Relaxed structures: Mg2CoZn2Cu

In Mg2CoZn2Cu, every Cu atom was replaced by Ag, Cd, In or Hg. Each began in the structure of Mg2CoZn2Cu, and the atoms and the lattice relaxed within its symmetry.

Mg2CoZn2Cu (C2/m), relaxed in vdW-DF3-opt2 (Quantum ESPRESSO):
{"group": "C2/m", "cell": {"a": 8.515, "b": 4.954, "c": 5.076, "beta": 126.42}, "sites": [["Co", "2a", 0, 0, 0], ["Cu", "2c", 0, 0, 0.5], ["Mg", "4i", 0.1332, 0.5, 0.3746], ["Zn", "4e", 0.25, 0.25, 0]]}

Mg2CoZn2Ag (C2/m), relaxed in PBEsol (our DFT code):
{"group": "C2/m", "cell": {"a": 8.606, "b": 4.965, "c": 5.295, "beta": 125.03}, "sites": [["Ag", "2c", 0, 0, 0.5], ["Co", "2a", 0, 0, 0], ["Mg", "4i", 0.1277, 0.5, 0.3624], ["Zn", "4e", 0.25, 0.25, 0]]}

Mg2CoZn2Ag (C2/m), relaxed in r2SCAN+rVV10 (our DFT code):
{"group": "C2/m", "cell": {"a": 8.614, "b": 4.964, "c": 5.309, "beta": 125.18}, "sites": [["Ag", "2c", 0, 0, 0.5], ["Co", "2a", 0, 0, 0], ["Mg", "4i", 0.1276, 0.5, 0.3611], ["Zn", "4e", 0.25, 0.25, 0]]}

Mg2CoZn2Ag (C2/m), relaxed in HSE06 (our DFT code):
{"group": "C2/m", "cell": {"a": 8.696, "b": 5.019, "c": 5.401, "beta": 125.78}, "sites": [["Ag", "2c", 0, 0, 0.5], ["Co", "2a", 0, 0, 0], ["Mg", "4i", 0.1292, 0.5, 0.3625], ["Zn", "4e", 0.25, 0.25, 0]]}

Mg2CoZn2Cd (C2/m), spin-polarized, relaxed in PBEsol (our DFT code):
{"group": "C2/m", "cell": {"a": 8.762, "b": 5.025, "c": 5.234, "beta": 123.26}, "sites": [["Cd", "2c", 0, 0, 0.5], ["Co", "2a", 0, 0, 0], ["Mg", "4i", 0.1234, 0.5, 0.3513], ["Zn", "4e", 0.25, 0.25, 0]]}

Mg2CoZn2Cd (C2/m), spin-polarized, relaxed in r2SCAN+rVV10 (our DFT code):
{"group": "C2/m", "cell": {"a": 8.852, "b": 5.09, "c": 5.274, "beta": 123.73}, "sites": [["Cd", "2c", 0, 0, 0.5], ["Co", "2a", 0, 0, 0], ["Mg", "4i", 0.1197, 0.5, 0.3479], ["Zn", "4e", 0.25, 0.25, 0]]}

Mg2CoZn2Cd (C2/m), spin-polarized, relaxed in HSE06 (our DFT code):
{"group": "C2/m", "cell": {"a": 9.142, "b": 5.229, "c": 5.36, "beta": 124.07}, "sites": [["Cd", "2c", 0, 0, 0.5], ["Co", "2a", 0, 0, 0], ["Mg", "4i", 0.1219, 0.5, 0.3585], ["Zn", "4e", 0.25, 0.25, 0]]}

Mg2CoZn2In (C2/m), relaxed in PBEsol (our DFT code):
{"group": "C2/m", "cell": {"a": 8.843, "b": 5.064, "c": 5.172, "beta": 121.83}, "sites": [["Co", "2a", 0, 0, 0], ["In", "2c", 0, 0, 0.5], ["Mg", "4i", 0.1211, 0.5, 0.3473], ["Zn", "4e", 0.25, 0.25, 0]]}

Mg2CoZn2In (C2/m), relaxed in r2SCAN+rVV10 (our DFT code):
{"group": "C2/m", "cell": {"a": 8.85, "b": 5.068, "c": 5.178, "beta": 122.03}, "sites": [["Co", "2a", 0, 0, 0], ["In", "2c", 0, 0, 0.5], ["Mg", "4i", 0.1216, 0.5, 0.3481], ["Zn", "4e", 0.25, 0.25, 0]]}

Mg2CoZn2In (C2/m), relaxed in HSE06 (our DFT code):
{"group": "C2/m", "cell": {"a": 8.922, "b": 5.1, "c": 5.209, "beta": 121.29}, "sites": [["Co", "2a", 0, 0, 0], ["In", "2c", 0, 0, 0.5], ["Mg", "4i", 0.1205, 0.5, 0.3442], ["Zn", "4e", 0.25, 0.25, 0]]}

Mg2CoZn2Hg (C2/m), relaxed in PBEsol (our DFT code):
{"group": "C2/m", "cell": {"a": 8.749, "b": 4.994, "c": 5.245, "beta": 122.58}, "sites": [["Co", "2a", 0, 0, 0], ["Hg", "2c", 0, 0, 0.5], ["Mg", "4i", 0.1232, 0.5, 0.3509], ["Zn", "4e", 0.25, 0.25, 0]]}

Mg2CoZn2Hg (C2/m), relaxed in vdW-DF3-opt2 (Quantum ESPRESSO):
{"group": "C2/m", "cell": {"a": 8.771, "b": 4.977, "c": 5.283, "beta": 121.73}, "sites": [["Co", "2a", 0, 0, 0], ["Hg", "2c", 0, 0, 0.5], ["Mg", "4i", 0.1209, 0.5, 0.3447], ["Zn", "4e", 0.25, 0.25, 0]]}

Mg2CoZn2Hg (C2/m), relaxed in r2SCAN+rVV10 (our DFT code):
{"group": "C2/m", "cell": {"a": 8.75, "b": 4.996, "c": 5.254, "beta": 122.84}, "sites": [["Co", "2a", 0, 0, 0], ["Hg", "2c", 0, 0, 0.5], ["Mg", "4i", 0.1235, 0.5, 0.3512], ["Zn", "4e", 0.25, 0.25, 0]]}

Mg2CoZn2Hg (C2/m), relaxed in HSE06 (our DFT code):
{"group": "C2/m", "cell": {"a": 8.851, "b": 5.03, "c": 5.308, "beta": 122.98}, "sites": [["Co", "2a", 0, 0, 0], ["Hg", "2c", 0, 0, 0.5], ["Mg", "4i", 0.1246, 0.5, 0.3526], ["Zn", "4e", 0.25, 0.25, 0]]}

Mg2CoZn2Hg (C2/m), held on the lattice of Mg2CoZn2Cu, relaxed in r2SCAN (our DFT code):
{"group": "C2/m", "cell": {"a": 8.522, "b": 4.958, "c": 5.078, "beta": 126.4}, "sites": [["Co", "2a", 0, 0, 0], ["Hg", "2c", 0, 0, 0.5], ["Mg", "4i", 0.1276, 0.5, 0.3646], ["Zn", "4e", 0.25, 0.25, 0]]}

Mg2CoZn2Hg (C2/m), held on the lattice of Mg2CoZn2Cu, relaxed in PBEsol (our DFT code):
{"group": "C2/m", "cell": {"a": 8.497, "b": 4.942, "c": 5.055, "beta": 126.32}, "sites": [["Co", "2a", 0, 0, 0], ["Hg", "2c", 0, 0, 0.5], ["Mg", "4i", 0.1275, 0.5, 0.3652], ["Zn", "4e", 0.25, 0.25, 0]]}

Mg2CoZn2Hg (C2/m), held on the lattice of Mg2CoZn2Cu, relaxed in r2SCAN+rVV10 (our DFT code):
{"group": "C2/m", "cell": {"a": 8.498, "b": 4.939, "c": 5.059, "beta": 126.38}, "sites": [["Co", "2a", 0, 0, 0], ["Hg", "2c", 0, 0, 0.5], ["Mg", "4i", 0.1275, 0.5, 0.3647], ["Zn", "4e", 0.25, 0.25, 0]]}

Mg2CoZn2Hg (C2/m), held on the lattice of Mg2CoZn2Cu, relaxed in HSE06 (our DFT code):
{"group": "C2/m", "cell": {"a": 8.57, "b": 5.003, "c": 5.175, "beta": 127.09}, "sites": [["Co", "2a", 0, 0, 0], ["Hg", "2c", 0, 0, 0.5], ["Mg", "4i", 0.1294, 0.5, 0.367], ["Zn", "4e", 0.25, 0.25, 0]]}
